Relaxed structures: Ta2Mo2CN3

One point defect at a time was put into Ta2Mo2CN3: N vacancy (site 1 of 3); Mo vacancy (site 1 of 2); Mo vacancy (site 2 of 2). The perfect cell has 32 atoms. Its lattice was held, and the atoms relaxed.

Ta2Mo2CN3 (P3m1), relaxed in PBEsol (Quantum ESPRESSO):
{"group": "P3m1", "cell": {"a": 2.9, "c": 11.405}, "sites": [["C", "1a", 0, 0, 0.6254], ["Mo", "1b", "1/3", "2/3", 0.0021], ["Mo", "1b", "1/3", "2/3", 0.2462], ["N", "1a", 0, 0, 0.881], ["N", "1c", "2/3", "1/3", 0.1293], ["N", "1c", "2/3", "1/3", 0.365], ["Ta", "1b", "1/3", "2/3", 0.4989], ["Ta", "1b", "1/3", "2/3", 0.7521]]}

A neutral N vacancy (site 1 of 3) in Ta2Mo2CN3 (P3m1), 32-atom cell, relaxed in PBEsol (Quantum ESPRESSO):
{"group": "P3m1", "cell": {"a": 5.8, "c": 11.405}, "sites": [["C", "1a", 0, 0, 0.6244], ["C", "3d", 0.5001, 0.0002, 0.625], ["Mo", "1c", "2/3", "1/3", 0.0024], ["Mo", "1c", "2/3", "1/3", 0.2453], ["Mo", "3d", 0.1647, 0.3294, 0.2462], ["Mo", "3d", 0.1676, 0.3351, 0.0026], ["N", "1a", 0, 0, 0.8828], ["N", "1b", "1/3", "2/3", 0.1364], ["N", "3d", 0.0015, 0.5007, 0.8804], ["N", "3d", 0.3301, 0.1651, 0.3651], ["N", "3d", 0.337, 0.1685, 0.1274], ["Ta", "1c", "2/3", "1/3", 0.4973], ["Ta", "1c", "2/3", "1/3", 0.7516], ["Ta", "3d", 0.1647, 0.3295, 0.4995], ["Ta", "3d", 0.1669, 0.3337, 0.7521]]}

A neutral Mo vacancy (site 1 of 2) in Ta2Mo2CN3 (P3m1), 32-atom cell, relaxed in PBEsol (Quantum ESPRESSO):
31
Lattice="5.7999 0 0 -2.9 5.0229 0 0 0 11.4051" pbc="T T T"
Mo 2.886 1.759 0.045
Mo -1.531 4.152 0.045
Mo 1.505 4.151 0.045
Mo -0.013 1.68 0.201
N 1.459 0.83 1.431
N 4.315 0.83 1.431
N -0.013 3.379 1.431
N 2.887 3.354 1.542
Mo 2.887 1.658 2.827
Mo -1.444 4.202 2.827
Mo 1.419 4.202 2.827
N 2.887 3.354 4.137
N 1.506 0.803 4.255
N 4.268 0.803 4.255
N -0.013 3.433 4.255
Ta -0.013 1.68 5.524
Ta 2.887 1.675 5.693
Ta -1.458 4.194 5.693
Ta 1.433 4.194 5.693
C -0.013 0.027 7.122
C 2.887 0.005 7.119
C -1.444 2.506 7.122
C 1.418 2.506 7.122
Ta -0.013 1.68 8.59
Ta 2.887 1.676 8.582
Ta -1.46 4.193 8.582
Ta 1.434 4.193 8.582
N 5.787 0.002 10.05
N 1.44 2.518 10.049
N 4.334 2.519 10.05
N 2.887 0.005 10.079

A neutral Mo vacancy (site 2 of 2) in Ta2Mo2CN3 (P3m1), 32-atom cell, relaxed in PBEsol (Quantum ESPRESSO):
{"group": "P3m1", "cell": {"a": 5.8, "c": 11.405}, "sites": [["C", "1b", "1/3", "2/3", 0.624], ["C", "3d", 0.3305, 0.1653, 0.6273], ["Mo", "1a", 0, 0, 0.2394], ["Mo", "3d", 0.0061, 0.5031, 0.2452], ["Mo", "3d", 0.5141, 0.0283, 0.9995], ["N", "1b", "1/3", "2/3", 0.8874], ["N", "1c", "2/3", "1/3", 0.1322], ["N", "1c", "2/3", "1/3", 0.3632], ["N", "3d", 0.1658, 0.3315, 0.3623], ["N", "3d", 0.1703, 0.3405, 0.1293], ["N", "3d", 0.3474, 0.1737, 0.881], ["Ta", "1a", 0, 0, 0.5004], ["Ta", "1a", 0, 0, 0.7595], ["Ta", "3d", 0.0014, 0.5007, 0.7533], ["Ta", "3d", 0.501, 0.002, 0.4994]]}
